Relaxed structures: Rb2NaInI4

In Rb2NaInI4, every Na atom was replaced by K or Ag. Each began in the structure of Rb2NaInI4, and the atoms and the lattice relaxed within its symmetry.

Rb2NaInI4 (P2/m), relaxed in SCAN+rVV10 (VASP):
{"group": "P2/m", "cell": {"a": 8.563, "b": 4.926, "c": 8.631, "beta": 109.03}, "sites": [["I", "2m", 0.2787, 0, 0.7702], ["I", "2n", 0.2727, 0.5, 0.2433], ["In", "1g", 0.5, 0, 0.5], ["Na", "1e", 0.5, 0.5, 0], ["Rb", "1a", 0, 0, 0], ["Rb", "1f", 0, 0.5, 0.5]]}

Rb2AgInI4 (P2/m), unstable to distortion according to a learned potential, relaxed in PBEsol (our DFT code):
{"group": "P2/m", "cell": {"a": 8.296, "b": 4.913, "c": 8.408, "beta": 109.65}, "sites": [["Ag", "1e", 0.5, 0.5, 0], ["I", "2m", 0.2843, 0, 0.775], ["I", "2n", 0.2992, 0.5, 0.2226], ["In", "1g", 0.5, 0, 0.5], ["Rb", "1a", 0, 0, 0], ["Rb", "1f", 0, 0.5, 0.5]]}

Rb2AgInI4 (P2/m), unstable to distortion according to a learned potential, relaxed in SCAN+rVV10 (VASP):
{"group": "P2/m", "cell": {"a": 8.371, "b": 4.901, "c": 8.498, "beta": 108.99}, "sites": [["Ag", "1e", 0.5, 0.5, 0], ["I", "2m", 0.2838, 0, 0.7758], ["I", "2n", 0.2906, 0.5, 0.2259], ["In", "1g", 0.5, 0, 0.5], ["Rb", "1a", 0, 0, 0], ["Rb", "1f", 0, 0.5, 0.5]]}
